Relaxed structures: Al3GaN4

Biaxial strain was applied to Al3GaN4 in the (001) plane. Positive strain is tensile. The atoms and the rest of the lattice relaxed, so that the only stress is the imposed one.

Al3GaN4 (Pm-3m), relaxed in PBE (Quantum ESPRESSO):
{"group": "Pm-3m", "cell": {"a": 4.126}, "sites": [["Al", "3d", 0, 0, 0.5], ["Ga", "1b", 0.5, 0.5, 0.5], ["N", "1a", 0, 0, 0], ["N", "3c", 0, 0.5, 0.5]]}

Al3GaN4 (Pm-3m), relaxed in LAK (VASP):
{"group": "Pm-3m", "cell": {"a": 4.098}, "sites": [["Al", "3d", 0, 0, 0.5], ["Ga", "1b", 0.5, 0.5, 0.5], ["N", "1a", 0, 0, 0], ["N", "3c", 0, 0.5, 0.5]]}

Al3GaN4 (Pm-3m), +0.75% biaxial strain in the (001) plane, relaxed in PBEsol (VASP):
{"group": "P4/mmm", "cell": {"a": 4.126, "c": 4.07}, "sites": [["Al", "1b", 0, 0, 0.5], ["Al", "2f", 0, 0.5, 0], ["Ga", "1d", 0.5, 0.5, 0.5], ["N", "1a", 0, 0, 0], ["N", "1c", 0.5, 0.5, 0], ["N", "2e", 0, 0.5, 0.5]]}

Al3GaN4 (Pm-3m), +0.75% biaxial strain in the (001) plane, relaxed in PBE (Quantum ESPRESSO):
{"group": "P4/mmm", "cell": {"a": 4.157, "c": 4.1}, "sites": [["Al", "1b", 0, 0, 0.5], ["Al", "2f", 0, 0.5, 0], ["Ga", "1d", 0.5, 0.5, 0.5], ["N", "1a", 0, 0, 0], ["N", "1c", 0.5, 0.5, 0], ["N", "2e", 0, 0.5, 0.5]]}

Al3GaN4 (Pm-3m), +0.75% biaxial strain in the (001) plane, relaxed in LAK (VASP):
{"group": "P4/mmm", "cell": {"a": 4.129, "c": 4.073}, "sites": [["Al", "1b", 0, 0, 0.5], ["Al", "2f", 0, 0.5, 0], ["Ga", "1d", 0.5, 0.5, 0.5], ["N", "1a", 0, 0, 0], ["N", "1c", 0.5, 0.5, 0], ["N", "2e", 0, 0.5, 0.5]]}

Al3GaN4 (Pm-3m), +1.5% biaxial strain in the (001) plane, relaxed in PBEsol (VASP):
{"group": "P4/mmm", "cell": {"a": 4.156, "c": 4.047}, "sites": [["Al", "1b", 0, 0, 0.5], ["Al", "2f", 0, 0.5, 0], ["Ga", "1d", 0.5, 0.5, 0.5], ["N", "1a", 0, 0, 0], ["N", "1c", 0.5, 0.5, 0], ["N", "2e", 0, 0.5, 0.5]]}

Al3GaN4 (Pm-3m), +1.5% biaxial strain in the (001) plane, relaxed in PBE (Quantum ESPRESSO):
{"group": "P4/mmm", "cell": {"a": 4.188, "c": 4.076}, "sites": [["Al", "1b", 0, 0, 0.5], ["Al", "2f", 0, 0.5, 0], ["Ga", "1d", 0.5, 0.5, 0.5], ["N", "1a", 0, 0, 0], ["N", "1c", 0.5, 0.5, 0], ["N", "2e", 0, 0.5, 0.5]]}

Al3GaN4 (Pm-3m), +1.5% biaxial strain in the (001) plane, relaxed in LAK (VASP):
{"group": "P4/mmm", "cell": {"a": 4.159, "c": 4.049}, "sites": [["Al", "1b", 0, 0, 0.5], ["Al", "2f", 0, 0.5, 0], ["Ga", "1d", 0.5, 0.5, 0.5], ["N", "1a", 0, 0, 0], ["N", "1c", 0.5, 0.5, 0], ["N", "2e", 0, 0.5, 0.5]]}

Al3GaN4 (Pm-3m), +2.25% biaxial strain in the (001) plane, relaxed in PBEsol (VASP):
{"group": "P4/mmm", "cell": {"a": 4.187, "c": 4.024}, "sites": [["Al", "1b", 0, 0, 0.5], ["Al", "2f", 0, 0.5, 0], ["Ga", "1d", 0.5, 0.5, 0.5], ["N", "1a", 0, 0, 0], ["N", "1c", 0.5, 0.5, 0], ["N", "2e", 0, 0.5, 0.5]]}

Al3GaN4 (Pm-3m), +2.25% biaxial strain in the (001) plane, relaxed in PBE (Quantum ESPRESSO):
{"group": "P4/mmm", "cell": {"a": 4.219, "c": 4.053}, "sites": [["Al", "1b", 0, 0, 0.5], ["Al", "2f", 0, 0.5, 0], ["Ga", "1d", 0.5, 0.5, 0.5], ["N", "1a", 0, 0, 0], ["N", "1c", 0.5, 0.5, 0], ["N", "2e", 0, 0.5, 0.5]]}

Al3GaN4 (Pm-3m), +2.25% biaxial strain in the (001) plane, relaxed in LAK (VASP):
{"group": "P4/mmm", "cell": {"a": 4.19, "c": 4.026}, "sites": [["Al", "1b", 0, 0, 0.5], ["Al", "2f", 0, 0.5, 0], ["Ga", "1d", 0.5, 0.5, 0.5], ["N", "1a", 0, 0, 0], ["N", "1c", 0.5, 0.5, 0], ["N", "2e", 0, 0.5, 0.5]]}

Al3GaN4 (Pm-3m), +2.25% biaxial strain in the (001) plane, other dimensions held, relaxed in PBEsol (VASP):
{"group": "P4/mmm", "cell": {"a": 4.187, "c": 4.095}, "sites": [["Al", "1b", 0, 0, 0.5], ["Al", "2f", 0, 0.5, 0], ["Ga", "1d", 0.5, 0.5, 0.5], ["N", "1a", 0, 0, 0], ["N", "1c", 0.5, 0.5, 0], ["N", "2e", 0, 0.5, 0.5]]}

Al3GaN4 (Pm-3m), +2.25% biaxial strain in the (001) plane, other dimensions held, relaxed in PBE (Quantum ESPRESSO):
{"group": "P4/mmm", "cell": {"a": 4.219, "c": 4.126}, "sites": [["Al", "1b", 0, 0, 0.5], ["Al", "2f", 0, 0.5, 0], ["Ga", "1d", 0.5, 0.5, 0.5], ["N", "1a", 0, 0, 0], ["N", "1c", 0.5, 0.5, 0], ["N", "2e", 0, 0.5, 0.5]]}

Al3GaN4 (Pm-3m), +2.25% biaxial strain in the (001) plane, other dimensions held, relaxed in LAK (VASP):
{"group": "P4/mmm", "cell": {"a": 4.19, "c": 4.098}, "sites": [["Al", "1b", 0, 0, 0.5], ["Al", "2f", 0, 0.5, 0], ["Ga", "1d", 0.5, 0.5, 0.5], ["N", "1a", 0, 0, 0], ["N", "1c", 0.5, 0.5, 0], ["N", "2e", 0, 0.5, 0.5]]}
